Relaxed structures: AlVO4

Superlattices of AlVO4 and AlNbO4 were built with (001) interfaces. Each has n planes of V and then n of Nb, and n was varied. Each stands free: its atoms and lattice relaxed, so the two kinds of layer share one in-plane lattice. The two pure crystals are given unstrained, in the same structure.

Al2NbVO8 (F-43m), 1 + 1 superlattice, relaxed in PBEsol (Quantum ESPRESSO):
{"group": "F-43m", "cell": {"a": 8.237}, "sites": [["Al", "4a", 0, 0, 0], ["Al", "4c", 0.25, 0.25, 0.25], ["Nb", "4b", 0, 0, 0.5], ["O", "16e", 0.1281, 0.1281, 0.3719], ["O", "16e", 0.1284, 0.1284, 0.8716], ["V", "4d", 0.25, 0.25, 0.75]]}

Al2NbVO8 (F-43m), 1 + 1 superlattice, relaxed in r2SCAN (VASP):
{"group": "F-43m", "cell": {"a": 8.227}, "sites": [["Al", "4a", 0, 0, 0], ["Al", "4d", 0.25, 0.25, 0.75], ["Nb", "4b", 0, 0, 0.5], ["O", "16e", 0.1281, 0.1281, 0.1281], ["O", "16e", 0.1284, 0.1284, 0.6284], ["V", "4c", 0.25, 0.25, 0.25]]}

Al2NbVO8 (Pmma), 2 + 2 superlattice, relaxed in PBEsol (Quantum ESPRESSO):
{"group": "Pmma", "cell": {"a": 5.828, "b": 5.815, "c": 8.206}, "sites": [["Al", "2e", 0.25, 0, 0.3661], ["Al", "2f", 0.25, 0.5, 0.1134], ["Nb", "2f", 0.25, 0.5, 0.6286], ["O", "4i", 0.0081, 0, 0.7552], ["O", "4j", 0.0066, 0.5, 0.2403], ["O", "4k", 0.25, 0.2429, 0.9933], ["O", "4k", 0.25, 0.2463, 0.4933], ["V", "2e", 0.25, 0, 0.8751]]}

Al2NbVO8 (Pmma), 2 + 2 superlattice, relaxed in r2SCAN (VASP):
{"group": "Pmma", "cell": {"a": 5.82, "b": 5.807, "c": 8.202}, "sites": [["Al", "2e", 0.25, 0, 0.3664], ["Al", "2f", 0.25, 0.5, 0.114], ["Nb", "2f", 0.25, 0.5, 0.6287], ["O", "4i", 0.0073, 0, 0.755], ["O", "4j", 0.0072, 0.5, 0.2401], ["O", "4k", 0.25, 0.2439, 0.9936], ["O", "4k", 0.25, 0.2457, 0.493], ["V", "2e", 0.25, 0, 0.8754]]}

AlNbO4 (Fd-3m), relaxed in PBEsol (Quantum ESPRESSO):
{"group": "Fd-3m", "origin": 2, "cell": {"a": 8.374}, "sites": [["Al", "8b", 0.125, 0.125, 0.625], ["Nb", "8a", 0.125, 0.125, 0.125], ["O", "32e", 0.0023, 0.0023, 0.7477]]}

AlNbO4 (Fd-3m), relaxed in r2SCAN (VASP):
{"group": "Fd-3m", "origin": 2, "cell": {"a": 8.363}, "sites": [["Al", "8b", 0.125, 0.125, 0.625], ["Nb", "8a", 0.125, 0.125, 0.125], ["O", "32e", 0.0026, 0.0026, 0.7474]]}
